Computed properties of W3Ge5As (C2)

W3Ge5As was built from TaGe2 (P6222) by replacing 16.7% of the Ge by As in an ordered pattern, then replacing Ta by W.

The DFT code relaxed the cell in r2SCAN, with the DFT code's soft PAW datasets, plane waves to 500 eV, Gaussian smearing of 0.1 eV. A copy was also relaxed with the hybrid HSE06, PBEsol and the machine-learned potential PET-MAD-S 1.6.

Computing times, on virtual CPUs of a shared AMD EPYC server
Method | k-points | One run
r2SCAN | 7×7×5 | 1.9 min on 1 CPU
PBEsol | 7×7×5 | 79 s on 1 CPU
r2SCAN+SOC | 7×7×5 | 2.4 min on 2 CPUs
HSE06 | 7×7×5 | 1.8 min on 6 CPUs
HISS | 7×7×5 | 2.2 min on 6 CPUs
PET-MAD-S 1.6 | n/a | under 1 s on 1 CPU
One run is the wall time to compute the 9-atom cell from scratch, at fixed geometry with those k-points, plus any analysis of its bands, orbitals and charges, which differs between methods.

HSE06 tends to make a metal's bands too wide and its moments too large, so a GGA is often nearer to measurement. The density of states is a broadened average over interpolated bands, and can be 20% or more from the value at the Fermi level itself.

Property | r2SCAN | HSE06 | PBEsol | PET-MAD-S 1.6
Formation energy (eV/atom) | 0.299 | 0.239 | 0.128 | 0.240
Volume per atom (Å³) | 15.28 | 15.14 | 15.11 | 14.97
Bulk modulus (GPa) | n/a | n/a | 185 | 178
Density of states at E_F (states/eV per atom) | 0.31 | 0.26 | 0.33 | n/a
Shear modulus (GPa) | n/a | n/a | 85 | 102
Debye temperature from elasticity (K) | n/a | n/a | 357 | 389
Highest phonon at Γ (cm⁻¹) | 250 | n/a | 251 | 260

It has no band gap in r2SCAN. It has none in HSE06 or HISS either.

At 0 K, r2SCAN finds no imaginary vibration at the zone centre. In r2SCAN it is unstable against its elements.

data_W3Ge5As
_symmetry_space_group_name_H-M 'C2'
_symmetry_Int_Tables_number 5
_cell_length_a 4.823
_cell_length_b 8.347
_cell_length_c 6.833
_cell_angle_alpha 90
_cell_angle_beta 90.81
_cell_angle_gamma 90
loop_
_atom_site_label
_atom_site_fract_x
_atom_site_fract_y
_atom_site_fract_z
As1 0 0.1627 0
Ge1 0.249 0.0822 0.6616
Ge2 0.2523 0.4167 0.6661
Ge3 0 0.8338 0
W1 0 0.5023 0
W2 0.2502 0.2517 0.331